Relaxed structures: TlGaCl2F4

In TlGaCl2F4, every Ga atom was replaced by Al, Sc or In. Each began in the structure of TlGaCl2F4, and the atoms and the lattice relaxed within its symmetry.

TlGaCl2F4 (C2/m), relaxed in PBEsol:
{"group": "C2/m", "cell": {"a": 9.748, "b": 6.296, "c": 5.011, "beta": 119.72}, "sites": [["Cl", "4i", 0.2484, 0, 0.008], ["F", "8j", 0.0711, 0.288, 0.3357], ["Ga", "2d", 0, 0.5, 0.5], ["Tl", "2a", 0, 0, 0]]}

TlGaCl2F4 (C2/m), relaxed in r2SCAN+D3(BJ)-ATM:
{"group": "C2/m", "cell": {"a": 9.675, "b": 6.338, "c": 4.885, "beta": 120.26}, "sites": [["Cl", "4i", 0.2447, 0, 0.5029], ["F", "8j", 0.0736, 0.2905, 0.8088], ["Ga", "2d", 0, 0.5, 0.5], ["Tl", "2a", 0, 0, 0]]}

TlAlCl2F4 (C2/m), relaxed in PBEsol:
{"group": "C2/m", "cell": {"a": 9.666, "b": 6.259, "c": 4.909, "beta": 118.96}, "sites": [["Al", "2d", 0, 0.5, 0.5], ["Cl", "4i", 0.246, 0, 0.0007], ["F", "8j", 0.0666, 0.2989, 0.3366], ["Tl", "2a", 0, 0, 0]]}

TlScCl2F4 (C2/m), relaxed in PBEsol (doubtful: two programs disagree under PBEsol):
{"group": "C2/m", "cell": {"a": 10.078, "b": 6.387, "c": 5.216, "beta": 119.12}, "sites": [["Cl", "4i", 0.2427, 0, 0.0124], ["F", "8j", 0.0643, 0.2768, 0.3205], ["Sc", "2d", 0, 0.5, 0.5], ["Tl", "2a", 0, 0, 0]]}

TlInCl2F4 (C2/m), relaxed in PBEsol:
{"group": "C2/m", "cell": {"a": 10.103, "b": 6.424, "c": 5.231, "beta": 120.34}, "sites": [["Cl", "4i", 0.246, 0, 0.0088], ["F", "8j", 0.0735, 0.2659, 0.3264], ["In", "2d", 0, 0.5, 0.5], ["Tl", "2a", 0, 0, 0]]}

TlInCl2F4 (C2/m), relaxed in r2SCAN+D3(BJ)-ATM:
{"group": "C2/m", "cell": {"a": 9.996, "b": 6.467, "c": 5.092, "beta": 120.53}, "sites": [["Cl", "4i", 0.244, 0, 0.9888], ["F", "8j", 0.0767, 0.2671, 0.3292], ["In", "2d", 0, 0.5, 0.5], ["Tl", "2a", 0, 0, 0]]}

TlAlCl2F4 (C2/m), held on the lattice of TlGaCl2F4, relaxed in r2SCAN:
{"group": "C2/m", "cell": {"a": 9.747, "b": 6.344, "c": 4.929, "beta": 120.02}, "sites": [["Al", "2d", 0, 0.5, 0.5], ["Cl", "4i", 0.2413, 0, 0.9918], ["F", "8j", 0.0643, 0.3019, 0.3364], ["Tl", "2a", 0, 0, 0]]}

TlAlCl2F4 (C2/m), held on the lattice of TlGaCl2F4, relaxed in PBEsol:
{"group": "C2/m", "cell": {"a": 9.748, "b": 6.296, "c": 5.011, "beta": 119.73}, "sites": [["Al", "2d", 0, 0.5, 0.5], ["Cl", "4i", 0.2447, 0, 0.0069], ["F", "8j", 0.0632, 0.2997, 0.3353], ["Tl", "2a", 0, 0, 0]]}
